Cubic AgCuSn from first principles

AgCuSn was derived from AgCuAl (F-43m; itself made from PtAl2 by substitution) by replacing Al by Sn.

The geometry is from PBEsol (420 eV cutoff) under symmetry constraints. Values from the machine-learned potential PET-OMat-S follow a separate relaxation.

Computing times, on virtual CPUs of a shared Intel Xeon (Granite Rapids) server
Method | k-points | One run
PBEsol | 11×11×11 | 24 s on 1 CPU
r2SCAN | 11×11×11 | 17 s on 1 CPU
PET-OMat-S | n/a | under 1 s on 1 CPU
One run is the wall time to compute the 3-atom cell from scratch, at fixed geometry with those k-points, plus any analysis of its bands, orbitals and charges, which differs between methods.

The plasma energy is the unscreened one, from the bands' slopes on the Fermi surface, which was sampled on a fine grid of its own, and not on the k-mesh. It is not the plasmon's energy, which is shifted by transitions between bands. Among metals that have been measured, Drude fits to optical data mostly come within 10% of such values for simple and noble metals. They are up to about 40% lower for transition metals and their compounds, and lower still for strongly correlated ones. The resistivity is only the part that phonons cause in a perfect, ordered crystal, by the Boltzmann equation with harmonic phonons and no thermal expansion. In tests, half of 39 compounds measured 1.2 to 2 times PBEsol's, in part from their defects. A third measured more, carbides often several times as much, and a few somewhat less.

data_AgCuSn
_symmetry_space_group_name_H-M 'F-43m'
_symmetry_Int_Tables_number 216
_cell_length_a 6.075
_cell_length_b 6.075
_cell_length_c 6.075
_cell_angle_alpha 90
_cell_angle_beta 90
_cell_angle_gamma 90
loop_
_atom_site_label
_atom_site_fract_x
_atom_site_fract_y
_atom_site_fract_z
Sn1 0.25 0.25 0.75
Cu1 0 0 0
Ag1 0.25 0.25 0.25

Formation energy (eV/atom): PBEsol gives 0.038, PET-OMat-S gives 0.037
Volume per atom (Å³): PBEsol gives 18.69, PET-OMat-S gives 19.77
Resistivity from phonons at 300 K (mean over directions), in μΩ cm: PBEsol gives 5.78
Drude plasma energy (mean over directions), in eV: PBEsol gives 8.32

It has no band gap in PBEsol, and the states at the Fermi level are mainly Sn p.

At 0 K, PBEsol finds no imaginary vibration in a supercell of 81 atoms. In PBEsol it is unstable against its elements.